InAl4P3Bi2 (R3m)

This crystal was modelled from InAl4P3Sb2 (R3m; itself made from AlP by substitution) by replacing Sb by Bi.

How was it computed?
The geometry is from r2SCAN (our DFT code, 500 eV cutoff) under symmetry constraints. Single-point runs followed with the hybrid HSE06 (our DFT code).

Computing times, on virtual CPUs of a shared AMD EPYC server
Method | k-points | One run
r2SCAN (our DFT code) | 9×9×9 | 3.8 min on 1 CPU
SCAN (VASP) | 9×9×9 | not given
SCAN0 (VASP) | 5×5×5 | not given
HSE06 (our DFT code) | 9×9×9 | 2 min on 16 CPUs
One run is the wall time to compute the 10-atom cell from scratch, at fixed geometry with those k-points, plus any analysis of its bands, orbitals and charges, which differs between methods.

Spin-orbit coupling is left out of the properties listed below, though the crystal holds Bi. The formation energy's elemental references include orthorhombic P. For the thermal conductivity, force constants were fitted to randomly displaced supercells, with k-meshes of their own, for the phonons' Boltzmann equation with three-phonon, four-phonon and isotope scattering. The crystal is perfect, ordered and at its 0 K volume, and conduction and scattering by electrons are left out. With r2SCAN or PBEsol, half of about 90 measured crystals came within a fifth and nine in ten within a factor of 2, not counting the softest and most anharmonic, for which no value is given. Where a gap was too narrow for Born charges, long-range dipole forces are left out, which in tests changed a value by up to about 10%. A random alloy can conduct several times less than an ordered one, and tens of times less if its masses differ widely. A learned potential lacks long-range dipole forces, and is typically 10 to 25% from DFT.

Where are the atoms?
The crystal is trigonal (R3m). Its primitive cell in POSCAR format:
InAl4P3Bi2
1.0
-2.0869 3.6146 0
2.0869 3.6146 0
-2.0869 -1.2049 -17.1141
Al P In Bi
4 3 1 2
Direct
0.0081 0.9838 0.9756
0.4008 0.1983 0.7975
0.7936 0.4128 0.6192
0.2013 0.5974 0.3962
0.0544 0.8913 0.8369
0.4472 0.1057 0.6585
0.2472 0.5057 0.2585
0.5973 0.8054 0.208
0.8467 0.3067 0.46
0.6535 0.6931 0.0396

What does the calculation predict?
Property | r2SCAN | HSE06
Band gap (eV) | 0.16 | 0.37
Formation energy (eV/atom) | −0.288 | n/a
Volume per atom (Å³) | 25.82 | n/a
Mean lattice thermal conductivity at 300 K (W/(m K)) | 13.1 | n/a

The r2SCAN gap is so narrow that the bands may be crossed or inverted. SCAN0 typically makes a semiconductor's gap 0.7 eV too wide. The hybrid SCAN0 in the program VASP disagrees on the band gap, giving 1.15 eV. The machine-learned potential PET-OMAD-S disagrees on the mean lattice thermal conductivity at 300 K, giving 4.6 W/(m K).

What is known of its stability?
At 0 K, r2SCAN finds no imaginary vibration at the zone centre.